Relaxed structures: MnPd3

Biaxial strain was applied to MnPd3 in the (001) plane. Positive strain is tensile. The atoms and the rest of the lattice relaxed, so that the only stress is the imposed one.

MnPd3 (I4/mmm), spin-polarized, relaxed in r2SCAN (VASP):
{"group": "I4/mmm", "cell": {"a": 3.917, "c": 15.599}, "sites": [["Mn", "4e", 0, 0, 0.1238], ["Pd", "4c", 0, 0.5, 0], ["Pd", "4d", 0, 0.5, 0.25], ["Pd", "4e", 0, 0, 0.3747]]}

MnPd3 (I4/mmm), -1.5% biaxial strain in the (001) plane, spin-polarized, relaxed in r2SCAN (VASP):
{"group": "I4/mmm", "cell": {"a": 3.859, "c": 15.937}, "sites": [["Mn", "4e", 0, 0, 0.1236], ["Pd", "4c", 0, 0.5, 0], ["Pd", "4d", 0, 0.5, 0.25], ["Pd", "4e", 0, 0, 0.3744]]}

MnPd3 (I4/mmm), -1.5% biaxial strain in the (001) plane, spin-polarized, relaxed in PBEsol (VASP):
{"group": "I4/mmm", "cell": {"a": 3.809, "c": 15.699}, "sites": [["Mn", "4e", 0, 0, 0.1239], ["Pd", "4c", 0, 0.5, 0], ["Pd", "4d", 0, 0.5, 0.25], ["Pd", "4e", 0, 0, 0.3746]]}

MnPd3 (I4/mmm), -3% biaxial strain in the (001) plane, spin-polarized, relaxed in r2SCAN (VASP):
{"group": "I4/mmm", "cell": {"a": 3.8, "c": 16.253}, "sites": [["Mn", "4e", 0, 0, 0.1235], ["Pd", "4c", 0, 0.5, 0], ["Pd", "4d", 0, 0.5, 0.25], ["Pd", "4e", 0, 0, 0.3743]]}

MnPd3 (I4/mmm), -3% biaxial strain in the (001) plane, spin-polarized, relaxed in PBEsol (VASP):
{"group": "I4/mmm", "cell": {"a": 3.751, "c": 16.003}, "sites": [["Mn", "4e", 0, 0, 0.1238], ["Pd", "4c", 0, 0.5, 0], ["Pd", "4d", 0, 0.5, 0.25], ["Pd", "4e", 0, 0, 0.3746]]}

MnPd3 (I4/mmm), -4.5% biaxial strain in the (001) plane, spin-polarized, relaxed in r2SCAN (VASP):
{"group": "I4/mmm", "cell": {"a": 3.741, "c": 16.549}, "sites": [["Mn", "4e", 0, 0, 0.1235], ["Pd", "4c", 0, 0.5, 0], ["Pd", "4d", 0, 0.5, 0.25], ["Pd", "4e", 0, 0, 0.3743]]}

MnPd3 (I4/mmm), -4.5% biaxial strain in the (001) plane, spin-polarized, relaxed in PBEsol (VASP):
{"group": "I4/mmm", "cell": {"a": 3.693, "c": 16.289}, "sites": [["Mn", "4e", 0, 0, 0.124], ["Pd", "4c", 0, 0.5, 0], ["Pd", "4d", 0, 0.5, 0.25], ["Pd", "4e", 0, 0, 0.3748]]}

MnPd3 (I4/mmm), -4.5% biaxial strain in the (001) plane, other dimensions held, spin-polarized, relaxed in r2SCAN (VASP):
{"group": "I4/mmm", "cell": {"a": 3.741, "c": 15.601}, "sites": [["Mn", "4e", 0, 0, 0.1237], ["Pd", "4c", 0, 0.5, 0], ["Pd", "4d", 0, 0.5, 0.25], ["Pd", "4e", 0, 0, 0.3745]]}

MnPd3 (I4/mmm), -4.5% biaxial strain in the (001) plane, other dimensions held, spin-polarized, relaxed in PBEsol (VASP):
{"group": "I4/mmm", "cell": {"a": 3.693, "c": 15.375}, "sites": [["Mn", "4e", 0, 0, 0.1248], ["Pd", "4c", 0, 0.5, 0], ["Pd", "4d", 0, 0.5, 0.25], ["Pd", "4e", 0, 0, 0.3751]]}
